Relaxed structures: Sn4Ge4SeSTe6

Biaxial strain was applied to Sn4Ge4SeSTe6 in the (001) plane. Positive strain is tensile. Indices refer to the conventional cell of the ordered crystal (P-1). The atoms and the rest of the lattice relaxed, so that the only stress is the imposed one.

Sn4Ge4SeSTe6 (P-1), unstable to distortion according to a learned potential, relaxed in r2SCAN (VASP):
{"group": "P-1", "cell": {"a": 7.44, "b": 8.545, "c": 8.625, "alpha": 60.36, "beta": 89.82, "gamma": 73.18}, "sites": [["Ge", "2i", 0.2561, 0.2485, 0.379], ["Ge", "2i", 0.2593, 0.7407, 0.3868], ["S", "1a", 0, 0, 0], ["Se", "1c", 0, 0.5, 0], ["Sn", "2i", 0.2257, 0.2419, 0.8868], ["Sn", "2i", 0.2258, 0.7591, 0.8843], ["Te", "1b", 0, 0, 0.5], ["Te", "1g", 0, 0.5, 0.5], ["Te", "2i", 0.4934, 0.5096, 0.7333], ["Te", "2i", 0.4971, 0.0107, 0.7305]]}

Sn4Ge4SeSTe6 (P-1), -1.2% biaxial strain in the (001) plane, relaxed in r2SCAN (VASP):
{"group": "P-1", "cell": {"a": 7.352, "b": 8.442, "c": 8.655, "alpha": 119.14, "beta": 90.44, "gamma": 106.82}, "sites": [["Ge", "2i", 0.255, 0.7517, 0.3794], ["Ge", "2i", 0.258, 0.2592, 0.387], ["S", "1a", 0, 0, 0], ["Se", "1c", 0, 0.5, 0], ["Sn", "2i", 0.2266, 0.758, 0.8864], ["Sn", "2i", 0.227, 0.2412, 0.8841], ["Te", "1b", 0, 0, 0.5], ["Te", "1g", 0, 0.5, 0.5], ["Te", "2i", 0.4942, 0.4904, 0.7331], ["Te", "2i", 0.4985, 0.9892, 0.7301]]}

Sn4Ge4SeSTe6 (P-1), -1.2% biaxial strain in the (001) plane, relaxed in PBEsol (VASP):
{"group": "P-1", "cell": {"a": 7.279, "b": 8.33, "c": 8.518, "alpha": 60.79, "beta": 72.73, "gamma": 73.07}, "sites": [["Ge", "2i", 0.2457, 0.1219, 0.6303], ["Ge", "2i", 0.2462, 0.6243, 0.631], ["S", "1a", 0, 0, 0], ["Se", "1c", 0, 0.5, 0], ["Sn", "2i", 0.2338, 0.1287, 0.1118], ["Sn", "2i", 0.2347, 0.6423, 0.1122], ["Te", "1b", 0, 0, 0.5], ["Te", "1g", 0, 0.5, 0.5], ["Te", "2i", 0.4913, 0.2416, 0.2709], ["Te", "2i", 0.498, 0.7397, 0.2722]]}

Sn4Ge4SeSTe6 (P-1), +1.2% biaxial strain in the (001) plane, relaxed in r2SCAN (VASP):
{"group": "P-1", "cell": {"a": 7.531, "b": 8.602, "c": 8.607, "alpha": 119.67, "beta": 106.13, "gamma": 90.74}, "sites": [["Ge", "2i", 0.2577, 0.3725, 0.7513], ["Ge", "2i", 0.2611, 0.8727, 0.26], ["S", "1a", 0, 0, 0], ["Se", "1g", 0, 0.5, 0.5], ["Sn", "2i", 0.2242, 0.3559, 0.2402], ["Sn", "2i", 0.2244, 0.8712, 0.7584], ["Te", "1b", 0, 0, 0.5], ["Te", "1c", 0, 0.5, 0], ["Te", "2i", 0.4926, 0.7566, 0.4903], ["Te", "2i", 0.4959, 0.2583, 0.9893]]}

Sn4Ge4SeSTe6 (P-1), +1.2% biaxial strain in the (001) plane, relaxed in PBEsol (VASP):
{"group": "P-1", "cell": {"a": 7.455, "b": 8.427, "c": 8.446, "alpha": 119.25, "beta": 90.76, "gamma": 106.35}, "sites": [["Ge", "2i", 0.2474, 0.2482, 0.8783], ["Ge", "2i", 0.2475, 0.7442, 0.3761], ["S", "1a", 0, 0, 0], ["Se", "1g", 0, 0.5, 0.5], ["Sn", "2i", 0.233, 0.76, 0.8707], ["Sn", "2i", 0.2336, 0.2454, 0.3568], ["Te", "1b", 0, 0, 0.5], ["Te", "1c", 0, 0.5, 0], ["Te", "2i", 0.4899, 0.4876, 0.7575], ["Te", "2i", 0.496, 0.988, 0.2593]]}

Sn4Ge4SeSTe6 (P-1), +2.4% biaxial strain in the (001) plane, relaxed in r2SCAN (VASP):
{"group": "P-1", "cell": {"a": 7.621, "b": 8.583, "c": 8.587, "alpha": 118.73, "beta": 105.8, "gamma": 91.3}, "sites": [["Ge", "2i", 0.259, 0.3727, 0.7515], ["Ge", "2i", 0.2644, 0.8734, 0.2615], ["S", "1a", 0, 0, 0], ["Se", "1g", 0, 0.5, 0.5], ["Sn", "2i", 0.2217, 0.3547, 0.2389], ["Sn", "2i", 0.2227, 0.8711, 0.7584], ["Te", "1b", 0, 0, 0.5], ["Te", "1c", 0, 0.5, 0], ["Te", "2i", 0.4923, 0.756, 0.4904], ["Te", "2i", 0.4943, 0.2577, 0.9891]]}

Sn4Ge4SeSTe6 (P-1), +2.4% biaxial strain in the (001) plane, relaxed in PBEsol (VASP):
{"group": "P-1", "cell": {"a": 7.544, "b": 8.398, "c": 8.413, "alpha": 118.2, "beta": 91.38, "gamma": 105.98}, "sites": [["Ge", "2i", 0.2485, 0.7442, 0.3764], ["Ge", "2i", 0.2491, 0.2492, 0.8786], ["S", "1a", 0, 0, 0], ["Se", "1g", 0, 0.5, 0.5], ["Sn", "2i", 0.2322, 0.7602, 0.8704], ["Sn", "2i", 0.2323, 0.2448, 0.356], ["Te", "1b", 0, 0, 0.5], ["Te", "1c", 0, 0.5, 0], ["Te", "2i", 0.4893, 0.4877, 0.7569], ["Te", "2i", 0.4949, 0.988, 0.2587]]}

Sn4Ge4SeSTe6 (P-1), +2.4% biaxial strain in the (001) plane, other dimensions held, relaxed in r2SCAN (VASP):
{"group": "P-1", "cell": {"a": 7.62, "b": 8.682, "c": 8.688, "alpha": 119.51, "beta": 106.77, "gamma": 90.17}, "sites": [["Ge", "2i", 0.2596, 0.3725, 0.7518], ["Ge", "2i", 0.2647, 0.8734, 0.2614], ["S", "1a", 0, 0, 0], ["Se", "1g", 0, 0.5, 0.5], ["Sn", "2i", 0.221, 0.3551, 0.2385], ["Sn", "2i", 0.2216, 0.8714, 0.7582], ["Te", "1b", 0, 0, 0.5], ["Te", "1c", 0, 0.5, 0], ["Te", "2i", 0.4946, 0.7571, 0.4903], ["Te", "2i", 0.496, 0.2586, 0.9895]]}

Sn4Ge4SeSTe6 (P-1), +2.4% biaxial strain in the (001) plane, other dimensions held, relaxed in PBEsol (VASP):
{"group": "P-1", "cell": {"a": 7.544, "b": 8.519, "c": 8.541, "alpha": 119.19, "beta": 90.09, "gamma": 107.07}, "sites": [["Ge", "2i", 0.2492, 0.7452, 0.3764], ["Ge", "2i", 0.2501, 0.25, 0.8786], ["S", "1a", 0, 0, 0], ["Se", "1g", 0, 0.5, 0.5], ["Sn", "2i", 0.2311, 0.7593, 0.8707], ["Sn", "2i", 0.2312, 0.2438, 0.3561], ["Te", "1b", 0, 0, 0.5], ["Te", "1c", 0, 0.5, 0], ["Te", "2i", 0.4914, 0.488, 0.7578], ["Te", "2i", 0.4964, 0.9884, 0.2593]]}
